Relaxed structures: Ga6PAs2Sb3

One point defect at a time was put into Ga6PAs2Sb3: Ga vacancy (next to 2 As and 2 Sb); P-on-Sb antisite (site 1 of 3); Sb vacancy (site 2 of 3). The perfect cell has 36 atoms. Its lattice was held, and the atoms relaxed.

A neutral Ga vacancy (next to 2 As and 2 Sb) in Ga6PAs2Sb3 (Cm), 36-atom cell, spin-polarized, relaxed in r2SCAN:
35
Lattice="-6.869 6.2265 -0.0063 6.869 6.2265 0.0063 4.9858 0 -10.5903" pbc="T T T"
Ga 5.026 4.176 -10.46
Ga 5.026 8.277 -10.46
Ga -1.797 6.226 -10.39
Sb 2.436 4.495 -10.081
Sb 9.326 6.226 -10.113
Sb 2.436 7.958 -10.081
Ga 1.769 2.211 -8.687
Ga 1.769 10.242 -8.687
As -0.457 6.226 -8.375
As 6.2 4.132 -8.309
As 6.2 8.321 -8.309
Ga 5.527 1.986 -7.206
Ga 5.527 10.467 -7.206
Ga 5.507 6.226 -7.117
As 3.111 6.226 -6.66
As 3.125 2.103 -6.591
As 3.125 10.35 -6.591
Ga 2.662 4.21 -5.283
Ga -4.251 6.226 -5.318
Ga 2.662 8.243 -5.283
Sb 0.005 4.16 -4.92
Sb 6.869 6.226 -4.856
Sb 0.005 8.293 -4.92
Ga 6.073 4.125 -3.529
Ga -0.793 6.226 -3.541
Ga 6.073 8.328 -3.529
P -3.133 6.226 -3.183
P 3.755 4.136 -3.124
P 3.755 8.317 -3.124
Ga 3.249 6.226 -1.968
Ga -3.648 4.179 -1.934
Ga -3.648 8.274 -1.934
Sb 0.692 6.226 -1.355
Sb 0.628 2.066 -1.326
Sb 0.628 10.387 -1.326

A neutral Ga vacancy (next to 2 As and 2 Sb) in Ga6PAs2Sb3 (Cm), 36-atom cell, spin-polarized, relaxed in PBEsol:
35
Lattice="-6.8553 6.2054 -0.0027 6.8553 6.2054 0.0027 4.9815 0 -10.5769" pbc="T T T"
Ga 4.975 4.146 -10.433
Ga -1.773 6.205 -10.358
Ga 4.975 8.265 -10.433
Sb 9.323 6.205 -10.101
Sb 2.396 4.503 -10.016
Sb 2.396 7.908 -10.016
Ga 1.777 2.196 -8.69
Ga 1.777 10.215 -8.69
As -0.355 6.205 -8.376
As 6.198 4.128 -8.298
As 6.198 8.283 -8.298
Ga 5.533 1.968 -7.217
Ga 5.533 10.443 -7.217
Ga 5.457 6.205 -7.106
As 3.044 6.205 -6.733
As 3.135 2.09 -6.59
As 3.135 10.321 -6.59
Ga 2.675 4.208 -5.294
Ga -4.232 6.205 -5.302
Ga 2.675 8.202 -5.294
Sb 0.022 4.142 -4.919
Sb 6.858 6.205 -4.869
Sb 0.022 8.269 -4.919
Ga 6.057 4.116 -3.523
Ga -0.796 6.205 -3.53
Ga 6.057 8.295 -3.523
P -3.128 6.205 -3.158
P 3.744 4.124 -3.126
P 3.744 8.286 -3.126
Ga 3.241 6.205 -1.969
Ga -3.624 4.153 -1.906
Ga -3.624 8.258 -1.906
Sb 0.638 2.062 -1.328
Sb 0.683 6.205 -1.337
Sb 0.638 10.349 -1.328

A neutral P-on-Sb antisite (site 1 of 3) in Ga6PAs2Sb3 (Cm), 36-atom cell, relaxed in r2SCAN:
36
Lattice="-6.869 6.2265 -0.0063 6.869 6.2265 0.0063 4.9858 0 -10.5903" pbc="T T T"
Ga 5.086 4.155 -10.464
Ga -1.753 6.226 -10.487
Ga 5.086 8.298 -10.464
Sb 2.477 4.146 -10.142
Sb 9.35 6.226 -10.136
Sb 2.477 8.307 -10.142
Ga 8.643 4.147 -8.676
Ga 1.815 6.226 -8.68
Ga 8.643 8.306 -8.676
As 6.203 4.154 -8.28
As -0.644 6.226 -8.32
As 6.203 8.299 -8.28
Ga 5.512 2.055 -7.119
Ga 5.512 10.398 -7.119
Ga 5.627 6.226 -6.986
As 3.079 2.059 -6.561
As 3.171 6.226 -6.566
As 3.079 10.394 -6.561
Ga 2.622 4.162 -5.268
Ga 2.622 8.291 -5.268
Ga 9.298 6.226 -5.235
Sb -0.011 4.126 -4.881
P 6.846 6.226 -4.885
Sb -0.011 8.327 -4.881
Ga 6.143 4.301 -3.627
Ga 6.143 8.152 -3.627
Ga -0.837 6.226 -3.537
P 3.799 4.182 -3.179
P -3.181 6.226 -3.175
P 3.799 8.271 -3.179
Ga 3.232 2.093 -1.974
Ga 3.21 6.226 -1.975
Ga 3.232 10.36 -1.974
Sb 0.663 2.073 -1.377
Sb 0.642 6.226 -1.352
Sb 0.663 10.38 -1.377

A neutral P-on-Sb antisite (site 1 of 3) in Ga6PAs2Sb3 (Cm), 36-atom cell, relaxed in PBEsol:
36
Lattice="-6.8553 6.2054 -0.0027 6.8553 6.2054 0.0027 4.9815 0 -10.5769" pbc="T T T"
Ga -1.745 6.205 -10.467
Ga 5.081 4.141 -10.445
Ga 5.081 8.27 -10.445
Sb 2.478 4.132 -10.136
Sb 9.338 6.205 -10.132
Sb 2.478 8.278 -10.136
Ga 8.632 4.132 -8.662
Ga 1.819 6.205 -8.663
Ga 8.632 8.279 -8.662
As 6.198 4.14 -8.268
As -0.634 6.205 -8.306
As 6.198 8.271 -8.268
Ga 5.5 2.047 -7.107
Ga 5.5 10.363 -7.107
Ga 5.62 6.205 -6.972
As 3.169 6.205 -6.558
As 3.074 2.05 -6.55
As 3.074 10.36 -6.55
Ga 2.622 4.149 -5.259
Ga 2.622 8.262 -5.259
Ga 9.276 6.205 -5.229
Sb -0.006 4.113 -4.873
P 6.836 6.205 -4.881
Sb -0.006 8.298 -4.873
Ga 6.127 4.289 -3.624
Ga 6.127 8.122 -3.624
Ga -0.845 6.205 -3.529
P 3.791 4.167 -3.176
P -3.182 6.205 -3.169
P 3.791 8.243 -3.176
Ga 3.234 2.088 -1.981
Ga 3.21 6.205 -1.98
Ga 3.234 10.322 -1.981
Sb 0.666 2.068 -1.382
Sb 0.642 6.205 -1.358
Sb 0.666 10.343 -1.382

A neutral Sb vacancy (site 2 of 3) in Ga6PAs2Sb3 (Cm), 36-atom cell, relaxed in r2SCAN:
35
Lattice="-6.869 6.2265 -0.0063 6.869 6.2265 0.0063 4.9858 0 -10.5903" pbc="T T T"
Ga -1.768 6.226 -10.53
Sb 2.584 4.184 -10.152
Sb 2.584 8.269 -10.152
Sb 9.331 6.226 -10.075
Ga 1.768 2.134 -8.683
Ga 1.736 6.226 -8.733
Ga 1.768 10.319 -8.683
As 6.184 4.195 -8.392
As 6.184 8.258 -8.392
As -0.701 6.226 -8.331
Ga 5.5 2.108 -7.193
Ga 5.5 10.345 -7.193
Ga 5.585 6.226 -7.098
As 3.107 2.084 -6.569
As 3.121 6.226 -6.617
As 3.107 10.369 -6.569
Ga 2.616 4.185 -5.277
Ga -4.254 6.226 -5.257
Ga 2.616 8.268 -5.277
Sb -0.029 4.12 -4.871
Sb -0.029 8.333 -4.871
Sb 6.857 6.226 -4.803
Ga -0.92 6.226 -3.674
Ga 6.094 4.154 -3.42
Ga 6.094 8.299 -3.42
P 3.714 4.141 -3.137
P -3.177 6.226 -3.092
P 3.714 8.312 -3.137
Ga 3.502 6.226 -1.975
Ga 3.146 2.085 -1.875
Ga 3.146 10.368 -1.875
Sb 0.607 2.286 -1.218
Sb 0.607 10.167 -1.218
Ga 0.221 4.782 -0.082
Ga 0.221 7.671 -0.082

A neutral Sb vacancy (site 2 of 3) in Ga6PAs2Sb3 (Cm), 36-atom cell, relaxed in PBEsol:
35
Lattice="-6.8553 6.2054 -0.0027 6.8553 6.2054 0.0027 4.9815 0 -10.5769" pbc="T T T"
Ga -1.764 6.205 -10.519
Sb 2.593 4.166 -10.147
Sb 9.315 6.205 -10.066
Sb 2.593 8.245 -10.147
Ga 1.774 2.126 -8.668
Ga 1.743 6.205 -8.728
Ga 1.774 10.285 -8.668
As 6.177 4.184 -8.39
As 6.177 8.227 -8.39
As -0.691 6.205 -8.323
Ga 5.489 2.1 -7.191
Ga 5.489 10.311 -7.191
Ga 5.585 6.205 -7.08
As 3.102 2.076 -6.558
As 3.12 6.205 -6.614
As 3.102 10.334 -6.558
Ga 2.615 4.172 -5.271
Ga 2.615 8.238 -5.271
Ga -4.232 6.205 -5.24
Sb -0.028 4.102 -4.87
Sb -0.028 8.309 -4.87
Sb 6.853 6.205 -4.785
Ga -0.914 6.205 -3.656
Ga 6.076 4.137 -3.409
Ga 6.076 8.274 -3.409
P 3.702 4.121 -3.136
P -3.174 6.205 -3.073
P 3.702 8.29 -3.136
Ga 3.487 6.205 -1.978
Ga 3.139 2.081 -1.879
Ga 3.139 10.33 -1.879
Sb 0.603 2.298 -1.208
Sb 0.603 10.113 -1.208
Ga 0.222 4.791 -0.084
Ga 0.222 7.62 -0.084
